Monoclinic AlB5N5P from first principles

The starting structure is that of BN (P-6m2), with 1/6 of the N replaced by P and 1/6 of the B replaced by Al in one ordered arrangement.

VASP relaxed the cell in PBE+D3(BJ), with PBE PAW potentials (B, N, Al, P), a 520 eV cutoff, Gaussian smearing of 0.02 eV. A copy was also relaxed with the machine-learned potential PET-MAD-S 1.6+D3(BJ).

Computing times, on virtual CPUs of a shared server
Method | k-points | One run
PBE+D3(BJ) (VASP) | 9×9×9 | 3.7 min on 6 CPUs
PET-MAD-S 1.6+D3(BJ) | n/a | under 1 s on 1 CPU
One run is the wall time to compute the 12-atom cell from scratch, at fixed geometry with those k-points, plus any analysis of its bands, orbitals and charges, which differs between methods.

A machine-learned potential finds that this structure, once disturbed, distorts and gains at least 9 meV per atom. Relaxed with PBE+D3(BJ) (GPAW) in place of PBE+D3(BJ) (VASP), this cell has proportions that differ by 5%, so its geometry is uncertain. The formation energy's elemental references include orthorhombic P.

Property | PBE+D3(BJ) | PET-MAD-S 1.6+D3(BJ)
Formation energy (eV/atom) | −0.911 | −1.026
Volume per atom (Å³) | 11.92 | 11.70
Bulk modulus (GPa) | n/a | 79

It has no band gap in PBE+D3(BJ).

At 0 K, PET-MAD-S 1.6+D3(BJ) finds it unstable, with imaginary vibration in a supercell of 48 atoms (down to 302i cm⁻¹).

Monoclinic, Cm (No. 8), with a = 13.146 Å, b = 2.506 Å, c = 10.387 Å, β = 123.3°
B 2a (0.7025, 0, 0.5175), 2a (0.3230, 0, 0.9314), 2a (0.0335, 0, 0.5111), 2a (0.7323, 0, 0.0548), 2a (0.3675, 0, 0.5133)
N 2a (0.8536, 0, 0.8944), 2a (0.2593, 0, 0.5193), 2a (0.2624, 0, 0.0160), 2a (0.5895, 0, 0.5122), 2a (0.9220, 0, 0.5103)
Al 2a (0.9883, 0, 0.8800)
P 2a (0.6329, 0, 0.1396)